Relaxed structures: PtAg

In PtAg, one Ag atom in 16 was replaced by Au or Pb. All runs used one cell of 32 atoms, in which the atoms and the lattice relaxed.

Au substituting for Ag in PtAg (Pmmn), 1 in 16, relaxed in PBEsol:
{"group": "Imm2", "cell": {"a": 9.416, "b": 11.114, "c": 9.661}, "sites": [["Ag", "2a", 0, 0, 0.9868], ["Ag", "2b", 0, 0.5, 0.4864], ["Ag", "2b", 0, 0.5, 0.9864], ["Ag", "4d", 0, 0.2494, 0.9865], ["Ag", "4d", 0, 0.2505, 0.4867], ["Ag", "8e", 0.2492, 0.3748, 0.0133], ["Ag", "8e", 0.25, 0.125, 0.0135], ["Au", "2a", 0, 0, 0.4869], ["Pt", "4c", 0.2494, 0.5, 0.7605], ["Pt", "4c", 0.2494, 0.5, 0.2614], ["Pt", "4d", 0, 0.1249, 0.739], ["Pt", "4d", 0, 0.125, 0.2396], ["Pt", "4d", 0, 0.375, 0.7392], ["Pt", "4d", 0, 0.375, 0.2386], ["Pt", "8e", 0.2499, 0.2499, 0.7608]]}

Pb substituting for Ag in PtAg (Pmmn), 1 in 16, relaxed in PBEsol:
{"group": "Imm2", "cell": {"a": 9.453, "b": 11.194, "c": 9.665}, "sites": [["Ag", "2a", 0, 0, 0.9882], ["Ag", "2b", 0, 0.5, 0.4882], ["Ag", "2b", 0, 0.5, 0.9872], ["Ag", "4d", 0, 0.2493, 0.9872], ["Ag", "4d", 0, 0.2542, 0.488], ["Ag", "8e", 0.2444, 0.3732, 0.0133], ["Ag", "8e", 0.2493, 0.1245, 0.0119], ["Pb", "2a", 0, 0, 0.486], ["Pt", "4c", 0.2479, 0.5, 0.7584], ["Pt", "4c", 0.2488, 0.5, 0.2607], ["Pt", "4d", 0, 0.1262, 0.7425], ["Pt", "4d", 0, 0.1273, 0.2373], ["Pt", "4d", 0, 0.3751, 0.741], ["Pt", "4d", 0, 0.3756, 0.2393], ["Pt", "8e", 0.25, 0.2505, 0.7602]]}
